Relaxed structures: PrN

Biaxial strain was applied to PrN in the (001) plane. Positive strain is tensile. The atoms and the rest of the lattice relaxed, so that the only stress is the imposed one.

PrN (Fm-3m), -0.5% biaxial strain in the (001) plane, spin-polarized, relaxed in PBEsol (VASP):
{"group": "I4/mmm", "cell": {"a": 3.5, "c": 4.991}, "sites": [["N", "2a", 0, 0, 0], ["Pr", "2b", 0, 0, 0.5]]}

PrN (Fm-3m), +0.5% biaxial strain in the (001) plane, spin-polarized, relaxed in PBEsol (VASP):
{"group": "I4/mmm", "cell": {"a": 3.536, "c": 4.959}, "sites": [["N", "2a", 0, 0, 0], ["Pr", "2b", 0, 0, 0.5]]}

PrN (Fm-3m), +1% biaxial strain in the (001) plane, spin-polarized, relaxed in PBEsol (VASP):
{"group": "I4/mmm", "cell": {"a": 3.553, "c": 4.943}, "sites": [["N", "2a", 0, 0, 0], ["Pr", "2b", 0, 0, 0.5]]}

PrN (Fm-3m), +1% biaxial strain in the (001) plane, other dimensions held, spin-polarized, relaxed in PBEsol (VASP):
{"group": "I4/mmm", "cell": {"a": 3.553, "c": 4.975}, "sites": [["N", "2a", 0, 0, 0], ["Pr", "2b", 0, 0, 0.5]]}
